Monoclinic Ba2Sr2Mg2P3Cl3 from first principles

Ba2Sr2Mg2P3Cl3 was built from Ba4Cu2P3Cl3 (C2/m; itself made from Sr2CuO3 by substitution) by replacing Cu by Mg, then replacing 50% of the Ba by Sr in an ordered pattern.

VASP relaxed the cell in PBEsol, with PBE PAW potentials (Mg, P, Cl, Sr_sv, Ba_sv), a 450 eV cutoff, Gaussian smearing of 0.02 eV. That geometry also served for the hybrid HSE06 (VASP) and r2SCAN (VASP).

Computing times, on virtual CPUs of a shared server
Method | k-points | One run
PBEsol (VASP) | 6×6×3 | 3.9 min on 2 CPUs
r2SCAN (VASP) | 6×6×3 | 6 min on 6 CPUs
HSE06 (VASP) | 3×3×2 | 5.9 min on 6 CPUs
One run is the wall time to compute the 12-atom cell from scratch, at fixed geometry with those k-points, plus any analysis of its bands, orbitals and charges, which differs between methods.

A machine-learned potential finds that this structure, once disturbed, distorts and gains at least 117 meV per atom. The formation energy's elemental references include orthorhombic P.

The crystal is monoclinic (Cm). Its primitive cell in POSCAR format:
Ba2Sr2Mg2P3Cl3
1.0
0 -4.2813 0
-9.0932 2.1407 -0.3987
2.6945 0 -8.9844
P Cl Mg Ba Sr
3 3 2 2 2
Direct
0.8237 0.6473 0.6688
0.9938 0.9877 0.486
0.1782 0.3563 0.3195
0.9949 0.9899 0.9969
0.168 0.3359 0.8661
0.8305 0.661 0.1603
0.9596 0.9192 0.7136
0.0427 0.0855 0.2724
0.3418 0.6836 0.9107
0.6446 0.2891 0.5615
0.3519 0.7039 0.4409
0.6703 0.3406 0.1034

Property | Method and value
Band gap (eV) | PBEsol gives 0.04, HSE06 gives 0.64, r2SCAN gives 0.31
Formation energy (eV/atom) | PBEsol gives −1.348
Volume per atom (Å³) | PBEsol gives 29.53
Harmonic-mean electron mass (m_e) | r2SCAN gives 0.300

The PBEsol gap is so narrow that the bands may be crossed or inverted. The hybrid HSE06@PBE in the program GPAW has no result, as it needs a gap in the underlying bands, and they have none. G0W0@PBE in the program VASP has no result, as it needs a gap in the underlying bands, and they have none.